Relaxed structures: GeN2

In GeN2, one N atom in 16 was replaced by C, O or P. All runs used one cell of 24 atoms, in which the atoms and the lattice relaxed.

C substituting for N in GeN2 (Pa-3), 1 in 16, relaxed in r2SCAN (VASP):
{"group": "R3", "cell": {"a": 6.645, "c": 16.318}, "sites": [["C", "3a", 0, 0, 0.7929], ["Ge", "3a", 0, 0, 0.0003], ["Ge", "3a", 0, 0, 0.5001], ["Ge", "9b", 0.0058, 0.5033, 0.4998], ["Ge", "9b", 0.167, 0.8326, 0.3334], ["N", "3a", 0, 0, 0.2053], ["N", "3a", 0, 0, 0.2933], ["N", "3a", 0, 0, 0.7057], ["N", "9b", 0.047, 0.7748, 0.5696], ["N", "9b", 0.0492, 0.7747, 0.0679], ["N", "9b", 0.1066, 0.3902, 0.5993], ["N", "9b", 0.1095, 0.394, 0.0975]]}

C substituting for N in GeN2 (Pa-3), 1 in 16, relaxed in PBEsol (VASP):
{"group": "R3", "cell": {"a": 6.646, "c": 16.325}, "sites": [["C", "3a", 0, 0, 0.7927], ["Ge", "3a", 0, 0, 0.0003], ["Ge", "3a", 0, 0, 0.5001], ["Ge", "9b", 0.0062, 0.5036, 0.4998], ["Ge", "9b", 0.1671, 0.8326, 0.3334], ["N", "3a", 0, 0, 0.2057], ["N", "3a", 0, 0, 0.2928], ["N", "3a", 0, 0, 0.7059], ["N", "9b", 0.0482, 0.7754, 0.5698], ["N", "9b", 0.0503, 0.7752, 0.0681], ["N", "9b", 0.1072, 0.3895, 0.5992], ["N", "9b", 0.11, 0.3934, 0.0974]]}

O substituting for N in GeN2 (Pa-3), 1 in 16, spin-polarized, relaxed in r2SCAN (VASP):
{"group": "R3", "cell": {"a": 6.613, "c": 16.406}, "sites": [["Ge", "3a", 0, 0, 0.4999], ["Ge", "3a", 0, 0, 0.9997], ["Ge", "9b", 0.1671, 0.335, 0.8348], ["Ge", "9b", 0.168, 0.832, 0.3329], ["N", "3a", 0, 0, 0.2063], ["N", "3a", 0, 0, 0.2953], ["N", "3a", 0, 0, 0.6853], ["N", "9b", 0.0457, 0.7727, 0.0693], ["N", "9b", 0.0489, 0.7718, 0.567], ["N", "9b", 0.1048, 0.3925, 0.0982], ["N", "9b", 0.1052, 0.3927, 0.5982], ["O", "3a", 0, 0, 0.8124]]}

O substituting for N in GeN2 (Pa-3), 1 in 16, spin-polarized, relaxed in PBEsol (VASP):
{"group": "R3", "cell": {"a": 6.618, "c": 16.397}, "sites": [["Ge", "3a", 0, 0, 0.5001], ["Ge", "3a", 0, 0, 0.9995], ["Ge", "9b", 0.1676, 0.3362, 0.8348], ["Ge", "9b", 0.1684, 0.337, 0.3331], ["N", "3a", 0, 0, 0.2071], ["N", "3a", 0, 0, 0.295], ["N", "3a", 0, 0, 0.686], ["N", "9b", 0.0472, 0.7736, 0.0695], ["N", "9b", 0.0502, 0.7723, 0.567], ["N", "9b", 0.1056, 0.3917, 0.098], ["N", "9b", 0.1062, 0.3923, 0.5978], ["O", "3a", 0, 0, 0.8118]]}

P substituting for N in GeN2 (Pa-3), 1 in 16, relaxed in r2SCAN (VASP):
{"group": "R3", "cell": {"a": 6.763, "c": 16.534}, "sites": [["Ge", "3a", 0, 0, 0.4998], ["Ge", "3a", 0, 0, 0.9994], ["Ge", "9b", 0.1668, 0.3339, 0.3325], ["Ge", "9b", 0.1754, 0.8246, 0.8357], ["N", "3a", 0, 0, 0.2078], ["N", "3a", 0, 0, 0.296], ["N", "3a", 0, 0, 0.695], ["N", "9b", 0.0448, 0.7737, 0.5696], ["N", "9b", 0.0491, 0.7764, 0.0674], ["N", "9b", 0.1074, 0.3885, 0.5997], ["N", "9b", 0.1101, 0.3926, 0.0978], ["P", "3a", 0, 0, 0.7941]]}

P substituting for N in GeN2 (Pa-3), 1 in 16, relaxed in PBEsol (VASP):
{"group": "R3", "cell": {"a": 6.766, "c": 16.528}, "sites": [["Ge", "3a", 0, 0, 0.4999], ["Ge", "3a", 0, 0, 0.9991], ["Ge", "9b", 0.1669, 0.3342, 0.3326], ["Ge", "9b", 0.1757, 0.3515, 0.8357], ["N", "3a", 0, 0, 0.2085], ["N", "3a", 0, 0, 0.2958], ["N", "3a", 0, 0, 0.6946], ["N", "9b", 0.0464, 0.7743, 0.5697], ["N", "9b", 0.0503, 0.7771, 0.0676], ["N", "9b", 0.1084, 0.3878, 0.5994], ["N", "9b", 0.1107, 0.3917, 0.0976], ["P", "3a", 0, 0, 0.7944]]}
